Relaxed structures: Au2CuZn4

In Au2CuZn4, every Cu atom was replaced by Li, Ag or Pt. Each began in the structure of Au2CuZn4, and the atoms and the lattice relaxed within its symmetry.

Au2LiZn4 (R-3m), relaxed in PBEsol (doubtful: two programs disagree under PBEsol):
{"group": "R-3m", "cell": {"a": 4.328, "c": 20.432}, "sites": [["Au", "6c", 0, 0, 0.2551], ["Li", "3a", 0, 0, 0], ["Zn", "6c", 0, 0, 0.1291], ["Zn", "6c", 0, 0, 0.387]]}

Au2LiZn4 (R-3m), relaxed in r2SCAN+SOC:
{"group": "R-3m", "cell": {"a": 4.34, "c": 20.52}, "sites": [["Au", "6c", 0, 0, 0.2547], ["Li", "3a", 0, 0, 0], ["Zn", "6c", 0, 0, 0.129], ["Zn", "6c", 0, 0, 0.3868]]}

Au2PtZn4 (R-3m), relaxed in PBEsol:
{"group": "R-3m", "cell": {"a": 4.297, "c": 20.917}, "sites": [["Au", "6c", 0, 0, 0.2499], ["Pt", "3a", 0, 0, 0], ["Zn", "6c", 0, 0, 0.1282], ["Zn", "6c", 0, 0, 0.3785]]}

Au2PtZn4 (R-3m), relaxed in r2SCAN+SOC:
{"group": "R-3m", "cell": {"a": 4.312, "c": 21.015}, "sites": [["Au", "6c", 0, 0, 0.2494], ["Pt", "3a", 0, 0, 0], ["Zn", "6c", 0, 0, 0.1281], ["Zn", "6c", 0, 0, 0.3779]]}

Au2AgZn4 (R-3m), held on the lattice of Au2CuZn4, relaxed in r2SCAN:
{"group": "R-3m", "cell": {"a": 4.302, "c": 20.652}, "sites": [["Ag", "3a", 0, 0, 0], ["Au", "6c", 0, 0, 0.2521], ["Zn", "6c", 0, 0, 0.1299], ["Zn", "6c", 0, 0, 0.387]]}

Au2AgZn4 (R-3m), held on the lattice of Au2CuZn4, relaxed in PBEsol:
{"group": "R-3m", "cell": {"a": 4.282, "c": 20.528}, "sites": [["Ag", "3a", 0, 0, 0], ["Au", "6c", 0, 0, 0.2528], ["Zn", "6c", 0, 0, 0.1301], ["Zn", "6c", 0, 0, 0.3872]]}

Au2AgZn4 (R-3m), held on the lattice of Au2CuZn4, relaxed in r2SCAN+SOC:
{"group": "R-3m", "cell": {"a": 4.297, "c": 20.598}, "sites": [["Ag", "3a", 0, 0, 0], ["Au", "6c", 0, 0, 0.2523], ["Zn", "6c", 0, 0, 0.13], ["Zn", "6c", 0, 0, 0.3874]]}
